Crystal record: Co2Se2BrCl (P-1)

This crystal was derived from CoSeBr (C2/m) by replacing 50% of the Br by Cl in an ordered pattern.

We optimised the atoms and lattice with plane-wave r2SCAN+rVV10 in our DFT code, keeping the symmetry. We then ran the hybrid HSE06 (our DFT code) on the result. For comparison we relaxed it with rVV10 (our DFT code).

Computing times, on virtual CPUs of a shared AMD EPYC server
Method | k-points | One run
r2SCAN+rVV10 (our DFT code) | 4×4×4 | 1.7 min on 1 CPU
r2SCAN+rVV10 (VASP) | 4×4×4 | not given
rVV10 (our DFT code) | 4×4×4 | 78 s on 1 CPU
r2SCAN+rVV10 (our DFT code, second run) | 4×4×4 | 60 s on 1 CPU
SCAN+rVV10 (VASP) | 4×4×4 | not given
r2SCANh (VASP) | 3×3×2 | not given
HSE06 (our DFT code) | 3×3×2 | 89 s on 1 CPU
One run is the wall time to compute the 12-atom cell from scratch, at fixed geometry with those k-points, plus any analysis of its bands, orbitals and charges, which differs between methods.

The properties listed below are for a state with no moment on Co. The formation energy's elemental references include the Br2 molecule.

The crystal is triclinic (P-1). Its primitive cell in POSCAR format:
Co2Se2BrCl
1.0
6.4207 1.7052 -0.1341
3.8798 -1.6796 5.3848
-0.0134 -6.7676 -0.0053
Co Se Br Cl
4 4 2 2
Direct
0.2546 0.2438 0.0008
0.2527 0.2461 0.5036
0.7473 0.7539 0.4964
0.7454 0.7562 0.9992
0.6923 0.0218 0.1682
0.6903 0.0178 0.669
0.3097 0.9822 0.331
0.3077 0.9782 0.8318
0.7887 0.4629 0.831
0.2113 0.5371 0.169
0.8053 0.4764 0.331
0.1947 0.5236 0.669

Property | r2SCAN+rVV10 | HSE06 | rVV10
Band gap (eV) | 1.03 | 2.01 | 0.47
Formation energy (eV/atom) | −0.596 | n/a | −0.515
Volume per atom (Å³) | 19.79 | n/a | 20.25
Bulk modulus (GPa) | 38 | n/a | 40
Harmonic-mean hole mass (m_e) | n/a | n/a | 1.74
Shear modulus (GPa) | 21 | n/a | 20

In r2SCAN+rVV10 the gap is nearly direct in this ordered cell; the valence edge is mainly Co d; the conduction edge is mainly Co d.

At 0 K, rVV10 finds no imaginary vibration at the zone centre.